MgSnN2 (R-3m)

The starting structure is that of MgTiN2 (R-3m), with Ti replaced by Sn.

Method
PBEsol: plane-wave DFT (VASP), gave the structure
G0W0@PBE: many-body GW (VASP), at the PBEsol geometry
PET-OMat-S+D3(BJ): machine-learned potential, relaxed for itself

Computing times, on virtual CPUs of a shared server
Method | k-points | One run
PBEsol (VASP) | 12×12×12 | not given
r2SCAN (GPAW) | 12×12×12 | 8.6 min on 6 CPUs
PBE0@PBE (GPAW) | 6×6×6 | 15 min on 2 CPUs
G0W0@PBE (VASP) | 5×5×5 | not given
PET-OMat-S+D3(BJ) | n/a | under 1 s on 1 CPU
One run is the wall time to compute the 4-atom cell from scratch, at fixed geometry with those k-points, plus any analysis of its bands, orbitals and charges, which differs between methods.

The G0W0@PBE gap is rough, as its k-mesh is coarse.

Properties
Property | Method and value
Band gap (eV) | PBEsol gives 1.90, G0W0@PBE gives 2.86
Formation energy (eV/atom) | PBEsol gives −0.442, PET-OMat-S+D3(BJ) gives −0.494
Volume per atom (Å³) | PBEsol gives 11.22, PET-OMat-S+D3(BJ) gives 11.20
Mean static permittivity | PBEsol gives 22.0
Bulk modulus (GPa) | PBEsol gives 170, PET-OMat-S+D3(BJ) gives 165
Harmonic-mean electron mass (m_e) | PBEsol gives 0.173

In PBEsol the gap is indirect; the valence edge is mainly N p; the conduction edge is mainly N s and Sn s. The hybrid PBE0@PBE in the program GPAW disagrees on the band gap, giving 3.64 eV.

Experiment
The measured band gap is 2.3 eV (Kawamura et al., 2020; one of 2 reports; on samples of about this composition whose sites are disordered), while G0W0@PBE gives 2.86 eV.

Stability
At 0 K, PBEsol finds no imaginary vibration at the zone centre.

Structure
Trigonal, R-3m (No. 166, hexagonal axes), with a = 3.168 Å, c = 15.485 Å
N 6c (0, 0, 0.2472)
Mg 3a (0, 0, 0)
Sn 3b (0, 0, 1/2)

Mg has 6 N at 2.26 Å; Sn has 6 N at 2.21 Å.